RbCdIrI3BrCl2 (P1)

RbCdIrI3BrCl2 was derived from RbCdIrCl6 (P312) by replacing 66.7% of the Cl by Br in an ordered pattern, then replacing 75% of the Br by I in an ordered pattern.

The DFT code relaxed the cell in HSE06, with the DFT code's soft PAW datasets, plane waves to 420 eV, Gaussian smearing of 0.02 eV, and energies, forces and stresses corrected to twice the k-points along each axis by r2SCAN's change. A copy was also relaxed with r2SCAN and the machine-learned potential PET-MAD-S 1.6.

Computing times, on virtual CPUs of a shared AMD EPYC server
Method | k-points | One run
HSE06 | 3×3×2 | 2.5 min on 1 CPU
r2SCAN | 5×5×4 | 4 min on 1 CPU
PET-MAD-S 1.6 | n/a | under 1 s on 1 CPU
One run is the wall time to compute the 9-atom cell from scratch, at fixed geometry with those k-points, plus any analysis of its bands, orbitals and charges, which differs between methods. Semilocal runs correct the energies, forces and stresses of HSE06 for a coarse k-mesh, and a single run's time leaves them out.

Spin-orbit coupling is left out of the properties listed below, though the crystal holds I and Ir. The formation energy's elemental references include the Br2 molecule and the I2 molecule. The HSE06 k-mesh is coarse, which can put its gap about 0.05 eV off.

{"space_group": "P1 (No. 1)", "abc_angstrom": [6.926, 7.062, 7.738], "angles": [89.06, 86.66, 61.13], "sites": [["I", "1a", 0.3981, 0.9745, 0.285], ["Cl", "1a", 0.975, 0.672, 0.3498], ["I", "1a", 0.6866, 0.3737, 0.3003], ["I", "1a", 0.9478, 0.4053, 0.7239], ["Br", "1a", 0.6154, 0.9881, 0.6949], ["Cl", "1a", 0.3704, 0.6677, 0.6594], ["Rb", "1a", 0.0118, 0.889, 0.9831], ["Cd", "1a", 0.3288, 0.3483, 0.5005], ["Ir", "1a", 0.666, 0.6812, 0.5031]]}

Band gap (eV): HSE06 gives 3.00, r2SCAN gives 2.02
Formation energy (eV/atom): HSE06 gives −0.972, r2SCAN gives −1.031, PET-MAD-S 1.6 gives −1.036
Volume per atom (Å³): HSE06 gives 36.76, r2SCAN gives 36.07, PET-MAD-S 1.6 gives 35.88
Bulk modulus (GPa): PET-MAD-S 1.6 gives 15

In HSE06 the gap is direct.

At 0 K, HSE06 finds no imaginary vibration at the zone centre.